Trigonal SrCu4Sb2 from first principles

SrCu4Sb2 was modelled from SrCu4As2 (R-3m) by replacing As by Sb.

Method
Our DFT code relaxed the cell in r2SCAN, with our DFT code's soft PAW datasets, plane waves to 500 eV, Gaussian smearing of 0.1 eV. A copy was also relaxed with the hybrid HSE06 (our DFT code), PBEsol (our DFT code) and the machine-learned potential PET-OMat-S.

Computing times, on virtual CPUs of a shared AMD EPYC server
Method | k-points | One run
r2SCAN (our DFT code) | 10×10×10 | 1.8 min on 1 CPU
PBEsol (our DFT code) | 10×10×10 | 67 s on 1 CPU
r2SCAN+SOC (our DFT code) | 10×10×10 | 2 min on 2 CPUs
TM (VASP) | 10×10×10 | not given
HSE12s (our DFT code) | 8×8×8 | 43 s on 12 CPUs
HSE06 (our DFT code) | 8×8×8 | 39 s on 12 CPUs
PET-OMat-S | n/a | under 1 s on 1 CPU
One run is the wall time to compute the 7-atom cell from scratch, at fixed geometry with those k-points, plus any analysis of its bands, orbitals and charges, which differs between methods.

A machine-learned potential finds that this structure, once disturbed, distorts and gains at least 13 meV per atom. HSE06 tends to make a metal's bands too wide and its moments too large, so a GGA is often nearer to measurement. The density of states is a broadened average over interpolated bands, and can be 20% or more from the value at the Fermi level itself.

Structure
Trigonal, R-3m (No. 166, hexagonal axes), with a = 4.345 Å, c = 24.941 Å
Cu 6c (0, 0, 0.1412), 6c (0, 0, 0.4478)
Sb 6c (0, 0, 0.2467)
Sr 3a (0, 0, 0)

Properties
Formation energy (eV/atom): r2SCAN gives −0.296, HSE06 gives −0.379, PBEsol gives −0.256, PET-OMat-S gives −0.247
Volume per atom (Å³): r2SCAN gives 19.42, HSE06 gives 19.85, PBEsol gives 18.82, PET-OMat-S gives 19.64
Density of states at E_F (states/eV per atom): r2SCAN gives 0.27, HSE06 gives 0.16, PBEsol gives 0.30
Highest phonon at Γ (cm⁻¹): r2SCAN gives 187, HSE06 gives 181, PBEsol gives 196, PET-OMat-S gives 184

It has no band gap in r2SCAN. It has none in HSE12s or HSE06 either.

Stability
At 0 K, r2SCAN finds a vibration that is very soft or unstable, though PBEsol in the program VASP finds no imaginary vibration at the zone centre.